Relaxed structures: Cu2ZnSiS3Te

Films of Cu2ZnSiS3Te with (010) faces were cut to different thicknesses. Each has the bulk's composition, and bare surfaces. Indices refer to the conventional cell of the ordered crystal (Cm). The in-plane lattice was held at the bulk's, and all atoms relaxed.

Cu2ZnSiS3Te (Cm), relaxed in HSE06 (VASP):
{"group": "Cm", "cell": {"a": 7.749, "b": 7.565, "c": 6.648, "beta": 124.63}, "sites": [["Cu", "4b", 0.4985, 0.2806, 0.0004], ["S", "2a", 0.1373, 0, 0.2997], ["S", "4b", 0.1386, 0.2299, 0.7719], ["Si", "2a", 0.0347, 0, 0.5382], ["Te", "2a", 0.1461, 0.5, 0.2619], ["Zn", "2a", 0.0072, 0.5, 0.5386]]}

Cu2ZnSiS3Te (Cm), relaxed in PBEsol (Quantum ESPRESSO):
{"group": "Cm", "cell": {"a": 7.669, "b": 7.507, "c": 6.558, "beta": 124.8}, "sites": [["Cu", "4b", 0.4969, 0.2845, 0.9978], ["S", "2a", 0.1374, 0, 0.2924], ["S", "4b", 0.1421, 0.2336, 0.7793], ["Si", "2a", 0.0353, 0, 0.5384], ["Te", "2a", 0.1405, 0.5, 0.2565], ["Zn", "2a", 0.0082, 0.5, 0.5416]]}

The (010) surface of Cu2ZnSiS3Te (Cm), 3.8 Å film, relaxed in HSE06 (VASP):
8
Lattice="6.7533 -0.02 0 -2.1868 6.2724 0 0 0 16.5099" pbc="T T F"
S 2.332 1.456 6.533
Cu 1.595 3.499 7.029
Si 3.177 0.477 8.255
Zn 0.609 1.376 8.255
S 0.164 4.723 8.255
Te 3.325 5.924 8.255
Cu 1.595 3.499 9.481
S 2.332 1.456 9.977

The (010) surface of Cu2ZnSiS3Te (Cm), 3.8 Å film, relaxed in PBEsol (Quantum ESPRESSO):
8
Lattice="6.6643 -0.0035 0 -2.1428 6.1976 0 0 0 16.5099" pbc="T T F"
S 2.324 1.477 6.508
Cu 1.547 3.446 7.062
Si 3.158 0.503 8.255
Zn 0.606 1.384 8.255
S 0.14 4.67 8.255
Te 3.337 5.795 8.255
Cu 1.547 3.446 9.447
S 2.324 1.477 10.002

The (010) surface of Cu2ZnSiS3Te (Cm), 3.8 Å film, relaxed in r2SCAN (VASP):
8
Lattice="6.7199 -0.013 0 -2.1696 6.248 0 0 0 16.5099" pbc="T T F"
S 2.347 1.468 6.517
Cu 1.547 3.449 7.057
Si 3.177 0.492 8.255
Zn 0.607 1.41 8.255
S 0.157 4.705 8.255
Te 3.349 5.904 8.255
Cu 1.547 3.449 9.453
S 2.347 1.468 9.993

The (010) surface of Cu2ZnSiS3Te (Cm), 7.5 Å film, relaxed in HSE06 (VASP):
16
Lattice="6.7533 -0.02 0 -2.1868 6.2724 0 0 0 20.2681" pbc="T T F"
S 2.141 0.718 6.349
Cu 1.78 2.725 7.045
Te 5.599 0.76 7.793
Si 3.149 0.221 8.073
S 1.068 4.291 8.362
Zn -0.905 3.125 8.794
S 2.218 0.958 9.902
Cu -0.018 0.215 10.074
Cu 2.265 3.341 10.194
S 4.501 4.084 10.366
Zn 1.378 6.251 11.474
S 5.539 1.144 11.906
Si 5.432 3.348 12.195
Te 1.129 3.906 12.475
Cu 4.063 5.851 13.223
S 4.424 3.844 13.92

The (010) surface of Cu2ZnSiS3Te (Cm), 7.5 Å film, relaxed in PBEsol (Quantum ESPRESSO):
16
Lattice="6.6643 -0.0035 0 -2.1428 6.1976 0 0 0 20.2681" pbc="T T F"
S 2.06 0.742 6.398
Cu 1.778 2.668 7.24
Te 5.577 0.736 7.776
Si 3.109 0.273 8.129
S 1.064 4.253 8.457
Zn -0.866 3.048 8.812
S 2.153 0.981 9.976
Cu -0.011 0.202 10.085
Cu 2.25 3.299 10.183
S 4.414 4.078 10.292
Zn 1.395 6.145 11.457
S 5.468 1.152 11.811
Si 5.37 3.37 12.139
Te 1.174 3.837 12.493
Cu 4.039 5.765 13.029
S 4.321 3.839 13.871

The (010) surface of Cu2ZnSiS3Te (Cm), 7.5 Å film, relaxed in r2SCAN (VASP):
16
Lattice="6.7199 -0.013 0 -2.1696 6.248 0 0 0 20.2681" pbc="T T F"
S 2.133 0.747 6.365
Cu 1.798 2.706 7.142
Te 5.592 0.749 7.809
Si 3.129 0.241 8.101
S 1.059 4.272 8.393
Zn -0.893 3.099 8.794
S 2.183 0.962 9.941
Cu -0.029 0.204 10.095
Cu 2.247 3.321 10.173
S 4.458 4.08 10.327
Zn 1.382 6.217 11.474
S 5.503 1.142 11.875
Si 5.404 3.358 12.167
Te 1.147 3.88 12.459
Cu 4.073 5.824 13.126
S 4.408 3.865 13.903

The (010) surface of Cu2ZnSiS3Te (Cm), 11.3 Å film, relaxed in HSE06 (VASP):
24
Lattice="6.7533 -0.02 0 -2.1868 6.2724 0 0 0 24.0264" pbc="T T F"
S 2.146 0.673 6.386
Cu 1.822 2.695 6.994
Te 5.594 0.702 7.816
Si 3.149 0.184 8.122
S 0.999 4.252 8.223
Zn -0.937 3.091 8.733
Cu 2.28 3.177 9.847
S 2.228 0.873 9.971
Cu -0.041 0.248 10.107
S 4.43 4.057 10.291
Zn 3.322 0.264 12.013
S 5.554 1.077 12.013
Si 5.419 3.231 12.013
Te 1.066 3.917 12.013
S 4.43 4.057 13.735
Cu -0.041 0.248 13.919
S 2.228 0.873 14.055
Cu 2.28 3.177 14.179
Zn -0.937 3.091 15.294
S 0.999 4.252 15.803
Si 3.149 0.184 15.904
Te 5.594 0.702 16.21
Cu 1.822 2.695 17.033
S 2.146 0.673 17.64

The (010) surface of Cu2ZnSiS3Te (Cm), 11.3 Å film, relaxed in PBEsol (Quantum ESPRESSO):
24
Lattice="6.6643 -0.0035 0 -2.1428 6.1976 0 0 0 24.0264" pbc="T T F"
S 2.098 0.687 6.426
Cu 1.871 2.626 7.217
Te 5.58 0.695 7.848
Si 3.116 0.235 8.181
S 0.979 4.214 8.28
Zn -0.911 3.04 8.805
Cu 2.252 3.144 9.835
S 2.157 0.892 10.042
Cu -0.045 0.222 10.159
S 4.326 4.055 10.277
Zn 3.283 0.272 12.013
S 5.506 1.027 12.013
Si 5.328 3.207 12.013
Te 1.079 3.872 12.013
S 4.326 4.055 13.749
Cu -0.045 0.222 13.867
S 2.157 0.892 13.985
Cu 2.252 3.144 14.191
Zn -0.911 3.04 15.222
S 0.979 4.214 15.746
Si 3.116 0.235 15.845
Te 5.58 0.695 16.179
Cu 1.871 2.626 16.81
S 2.098 0.687 17.601

The (010) surface of Cu2ZnSiS3Te (Cm), 11.3 Å film, relaxed in r2SCAN (VASP):
24
Lattice="6.7199 -0.013 0 -2.1696 6.248 0 0 0 24.0264" pbc="T T F"
S 2.163 0.712 6.401
Cu 1.871 2.676 7.137
Te 5.597 0.699 7.854
Si 3.138 0.207 8.153
S 0.974 4.242 8.25
Zn -0.942 3.08 8.751
Cu 2.25 3.163 9.838
S 2.195 0.883 10.009
Cu -0.041 0.224 10.138
S 4.38 4.052 10.284
Zn 3.303 0.255 12.013
S 5.534 1.044 12.013
Si 5.378 3.212 12.013
Te 1.071 3.899 12.013
S 4.38 4.052 13.742
Cu -0.041 0.224 13.888
S 2.195 0.883 14.018
Cu 2.25 3.163 14.189
Zn -0.942 3.08 15.275
S 0.974 4.242 15.777
Si 3.138 0.207 15.873
Te 5.597 0.699 16.172
Cu 1.871 2.676 16.889
S 2.163 0.712 17.625
